Relaxed structures: SiC

A uniaxial stress strained SiC along [100]. Positive strain is tensile. The atoms and the rest of the lattice relaxed, so that the only stress is the imposed one.

SiC (C2/m), relaxed in HSE06 (our DFT code):
{"group": "C2/m", "cell": {"a": 10.105, "b": 3.085, "c": 5.574, "beta": 99.16}, "sites": [["C", "4i", 0.0804, 0.5, 0.5221], ["C", "4i", 0.1494, 0.5, 0.2846], ["Si", "4i", 0.111, 0, 0.0857], ["Si", "4i", 0.1594, 0, 0.6923]]}

SiC (C2/m), relaxed in OFR2 (VASP):
{"group": "C2/m", "cell": {"a": 10.16, "b": 3.104, "c": 5.593, "beta": 99.16}, "sites": [["C", "4i", 0.0809, 0.5, 0.5229], ["C", "4i", 0.1497, 0.5, 0.2827], ["Si", "4i", 0.1103, 0, 0.0843], ["Si", "4i", 0.1592, 0, 0.6937]]}

SiC (C2/m), relaxed in TPSS (VASP):
{"group": "C2/m", "cell": {"a": 10.152, "b": 3.097, "c": 5.595, "beta": 99.24}, "sites": [["C", "4i", 0.0807, 0.5, 0.5238], ["C", "4i", 0.1499, 0.5, 0.2846], ["Si", "4i", 0.111, 0, 0.0857], ["Si", "4i", 0.1592, 0, 0.6936]]}

SiC (C2/m), relaxed in PBE0 (our DFT code):
{"group": "C2/m", "cell": {"a": 10.105, "b": 3.084, "c": 5.573, "beta": 99.18}, "sites": [["C", "4i", 0.0805, 0.5, 0.522], ["C", "4i", 0.1495, 0.5, 0.2844], ["Si", "4i", 0.1109, 0, 0.0856], ["Si", "4i", 0.1594, 0, 0.6922]]}

SiC (C2/m), relaxed in LDA (SIESTA):
{"group": "C2/m", "cell": {"a": 10.083, "b": 3.083, "c": 5.574, "beta": 99.06}, "sites": [["C", "4i", 0.0804, 0.5, 0.5223], ["C", "4i", 0.1494, 0.5, 0.2849], ["Si", "4i", 0.1111, 0, 0.0857], ["Si", "4i", 0.1592, 0, 0.6934]]}

SiC (C2/m), -1.2% uniaxial strain along [100], relaxed in HSE06 (our DFT code):
{"group": "C2/m", "cell": {"a": 9.984, "b": 3.087, "c": 5.585, "beta": 98.92}, "sites": [["C", "4i", 0.0805, 0.5, 0.5222], ["C", "4i", 0.1492, 0.5, 0.2849], ["Si", "4i", 0.1115, 0, 0.0866], ["Si", "4i", 0.1588, 0, 0.6928]]}

SiC (C2/m), -1.2% uniaxial strain along [100], relaxed in PBEsol (our DFT code):
{"group": "C2/m", "cell": {"a": 9.96, "b": 3.09, "c": 5.6, "beta": 98.69}, "sites": [["C", "4i", 0.08, 0.5, 0.5222], ["C", "4i", 0.1489, 0.5, 0.287], ["Si", "4i", 0.1121, 0, 0.0881], ["Si", "4i", 0.1583, 0, 0.6943]]}

SiC (C2/m), -1.2% uniaxial strain along [100], relaxed in r2SCAN (our DFT code):
{"group": "C2/m", "cell": {"a": 10.021, "b": 3.097, "c": 5.598, "beta": 99.03}, "sites": [["C", "4i", 0.081, 0.5, 0.5228], ["C", "4i", 0.1495, 0.5, 0.2836], ["Si", "4i", 0.1111, 0, 0.0862], ["Si", "4i", 0.1587, 0, 0.6939]]}

SiC (C2/m), -1.2% uniaxial strain along [100], relaxed in OFR2 (VASP):
{"group": "C2/m", "cell": {"a": 10.038, "b": 3.106, "c": 5.604, "beta": 98.9}, "sites": [["C", "4i", 0.081, 0.5, 0.523], ["C", "4i", 0.1494, 0.5, 0.2831], ["Si", "4i", 0.1108, 0, 0.0852], ["Si", "4i", 0.1586, 0, 0.6942]]}

SiC (C2/m), -1.2% uniaxial strain along [100], relaxed in TPSS (VASP):
{"group": "C2/m", "cell": {"a": 10.03, "b": 3.099, "c": 5.606, "beta": 98.97}, "sites": [["C", "4i", 0.0807, 0.5, 0.524], ["C", "4i", 0.1497, 0.5, 0.2851], ["Si", "4i", 0.1116, 0, 0.0867], ["Si", "4i", 0.1586, 0, 0.6943]]}

SiC (C2/m), -1.2% uniaxial strain along [100], relaxed in PBE0 (our DFT code):
{"group": "C2/m", "cell": {"a": 9.984, "b": 3.086, "c": 5.583, "beta": 98.93}, "sites": [["C", "4i", 0.0805, 0.5, 0.5222], ["C", "4i", 0.1492, 0.5, 0.2847], ["Si", "4i", 0.1114, 0, 0.0864], ["Si", "4i", 0.1588, 0, 0.6928]]}

SiC (C2/m), -2.4% uniaxial strain along [100], relaxed in HSE06 (our DFT code):
{"group": "C2/m", "cell": {"a": 9.862, "b": 3.089, "c": 5.597, "beta": 98.66}, "sites": [["C", "4i", 0.0806, 0.5, 0.5223], ["C", "4i", 0.1489, 0.5, 0.2851], ["Si", "4i", 0.1121, 0, 0.0875], ["Si", "4i", 0.1581, 0, 0.6934]]}

SiC (C2/m), -2.4% uniaxial strain along [100], relaxed in PBEsol (our DFT code):
{"group": "C2/m", "cell": {"a": 9.839, "b": 3.091, "c": 5.614, "beta": 98.4}, "sites": [["C", "4i", 0.0802, 0.5, 0.5222], ["C", "4i", 0.1487, 0.5, 0.2872], ["Si", "4i", 0.1129, 0, 0.0889], ["Si", "4i", 0.1575, 0, 0.6949]]}

SiC (C2/m), -2.4% uniaxial strain along [100], relaxed in r2SCAN (our DFT code):
{"group": "C2/m", "cell": {"a": 9.899, "b": 3.099, "c": 5.609, "beta": 98.78}, "sites": [["C", "4i", 0.0811, 0.5, 0.523], ["C", "4i", 0.1492, 0.5, 0.284], ["Si", "4i", 0.1117, 0, 0.0872], ["Si", "4i", 0.1581, 0, 0.6944]]}

SiC (C2/m), -2.4% uniaxial strain along [100], relaxed in OFR2 (VASP):
{"group": "C2/m", "cell": {"a": 9.916, "b": 3.108, "c": 5.615, "beta": 98.64}, "sites": [["C", "4i", 0.0811, 0.5, 0.5232], ["C", "4i", 0.1492, 0.5, 0.2835], ["Si", "4i", 0.1114, 0, 0.0861], ["Si", "4i", 0.1579, 0, 0.6947]]}

SiC (C2/m), -2.4% uniaxial strain along [100], relaxed in TPSS (VASP):
{"group": "C2/m", "cell": {"a": 9.908, "b": 3.1, "c": 5.618, "beta": 98.69}, "sites": [["C", "4i", 0.0808, 0.5, 0.5241], ["C", "4i", 0.1494, 0.5, 0.2855], ["Si", "4i", 0.1122, 0, 0.0877], ["Si", "4i", 0.1578, 0, 0.695]]}

SiC (C2/m), -2.4% uniaxial strain along [100], relaxed in PBE0 (our DFT code):
{"group": "C2/m", "cell": {"a": 9.863, "b": 3.088, "c": 5.595, "beta": 98.68}, "sites": [["C", "4i", 0.0807, 0.5, 0.5223], ["C", "4i", 0.1489, 0.5, 0.2849], ["Si", "4i", 0.1121, 0, 0.0873], ["Si", "4i", 0.1581, 0, 0.6934]]}

SiC (C2/m), -3.6% uniaxial strain along [100], relaxed in HSE06 (our DFT code):
{"group": "C2/m", "cell": {"a": 9.741, "b": 3.091, "c": 5.609, "beta": 98.4}, "sites": [["C", "4i", 0.0809, 0.5, 0.5224], ["C", "4i", 0.1486, 0.5, 0.2852], ["Si", "4i", 0.1128, 0, 0.0883], ["Si", "4i", 0.1573, 0, 0.694]]}

SiC (C2/m), -3.6% uniaxial strain along [100], relaxed in PBEsol (our DFT code):
{"group": "C2/m", "cell": {"a": 9.718, "b": 3.091, "c": 5.631, "beta": 98.08}, "sites": [["C", "4i", 0.0805, 0.5, 0.5221], ["C", "4i", 0.1484, 0.5, 0.2873], ["Si", "4i", 0.1137, 0, 0.0898], ["Si", "4i", 0.1566, 0, 0.6957]]}

SiC (C2/m), -3.6% uniaxial strain along [100], relaxed in r2SCAN (our DFT code):
{"group": "C2/m", "cell": {"a": 9.778, "b": 3.101, "c": 5.622, "beta": 98.51}, "sites": [["C", "4i", 0.0812, 0.5, 0.523], ["C", "4i", 0.1489, 0.5, 0.2843], ["Si", "4i", 0.1124, 0, 0.0881], ["Si", "4i", 0.1573, 0, 0.695]]}

SiC (C2/m), -3.6% uniaxial strain along [100], relaxed in OFR2 (VASP):
{"group": "C2/m", "cell": {"a": 9.794, "b": 3.11, "c": 5.628, "beta": 98.37}, "sites": [["C", "4i", 0.0813, 0.5, 0.5232], ["C", "4i", 0.1489, 0.5, 0.2837], ["Si", "4i", 0.1121, 0, 0.0871], ["Si", "4i", 0.1571, 0, 0.6954]]}

SiC (C2/m), -3.6% uniaxial strain along [100], relaxed in TPSS (VASP):
{"group": "C2/m", "cell": {"a": 9.786, "b": 3.102, "c": 5.631, "beta": 98.4}, "sites": [["C", "4i", 0.081, 0.5, 0.5242], ["C", "4i", 0.1491, 0.5, 0.2857], ["Si", "4i", 0.1129, 0, 0.0887], ["Si", "4i", 0.157, 0, 0.6957]]}

SiC (C2/m), -3.6% uniaxial strain along [100], relaxed in PBE0 (our DFT code):
{"group": "C2/m", "cell": {"a": 9.741, "b": 3.089, "c": 5.608, "beta": 98.41}, "sites": [["C", "4i", 0.0809, 0.5, 0.5223], ["C", "4i", 0.1486, 0.5, 0.2851], ["Si", "4i", 0.1127, 0, 0.0882], ["Si", "4i", 0.1574, 0, 0.6939]]}

SiC (C2/m), -3.6% uniaxial strain along [100], relaxed in LDA (SIESTA):
{"group": "C2/m", "cell": {"a": 9.72, "b": 3.088, "c": 5.612, "beta": 98.24}, "sites": [["C", "4i", 0.081, 0.5, 0.5227], ["C", "4i", 0.1486, 0.5, 0.2853], ["Si", "4i", 0.1131, 0, 0.0884], ["Si", "4i", 0.1568, 0, 0.6952]]}

SiC (C2/m), -3.6% uniaxial strain along [100], other dimensions held, relaxed in HSE06 (our DFT code):
{"group": "C2/m", "cell": {"a": 9.741, "b": 3.085, "c": 5.569, "beta": 98.85}, "sites": [["C", "4i", 0.0809, 0.5, 0.5231], ["C", "4i", 0.1486, 0.5, 0.2856], ["Si", "4i", 0.1127, 0, 0.0886], ["Si", "4i", 0.1576, 0, 0.6945]]}

SiC (C2/m), -3.6% uniaxial strain along [100], other dimensions held, relaxed in PBEsol (our DFT code):
{"group": "C2/m", "cell": {"a": 9.718, "b": 3.088, "c": 5.583, "beta": 98.64}, "sites": [["C", "4i", 0.0805, 0.5, 0.5231], ["C", "4i", 0.1484, 0.5, 0.2877], ["Si", "4i", 0.1134, 0, 0.0902], ["Si", "4i", 0.157, 0, 0.6962]]}

SiC (C2/m), -3.6% uniaxial strain along [100], other dimensions held, relaxed in r2SCAN (our DFT code):
{"group": "C2/m", "cell": {"a": 9.778, "b": 3.095, "c": 5.584, "beta": 98.96}, "sites": [["C", "4i", 0.0813, 0.5, 0.5237], ["C", "4i", 0.1488, 0.5, 0.2846], ["Si", "4i", 0.1123, 0, 0.0883], ["Si", "4i", 0.1577, 0, 0.6955]]}

SiC (C2/m), -3.6% uniaxial strain along [100], other dimensions held, relaxed in OFR2 (VASP):
{"group": "C2/m", "cell": {"a": 9.794, "b": 3.104, "c": 5.588, "beta": 98.84}, "sites": [["C", "4i", 0.0813, 0.5, 0.5239], ["C", "4i", 0.1488, 0.5, 0.2841], ["Si", "4i", 0.112, 0, 0.0873], ["Si", "4i", 0.1575, 0, 0.6958]]}

SiC (C2/m), -3.6% uniaxial strain along [100], other dimensions held, relaxed in TPSS (VASP):
{"group": "C2/m", "cell": {"a": 9.786, "b": 3.097, "c": 5.59, "beta": 98.92}, "sites": [["C", "4i", 0.0811, 0.5, 0.525], ["C", "4i", 0.1491, 0.5, 0.2862], ["Si", "4i", 0.1128, 0, 0.089], ["Si", "4i", 0.1574, 0, 0.6962]]}

SiC (C2/m), -3.6% uniaxial strain along [100], other dimensions held, relaxed in PBE0 (our DFT code):
{"group": "C2/m", "cell": {"a": 9.741, "b": 3.084, "c": 5.568, "beta": 98.86}, "sites": [["C", "4i", 0.0809, 0.5, 0.523], ["C", "4i", 0.1486, 0.5, 0.2855], ["Si", "4i", 0.1126, 0, 0.0884], ["Si", "4i", 0.1577, 0, 0.6944]]}
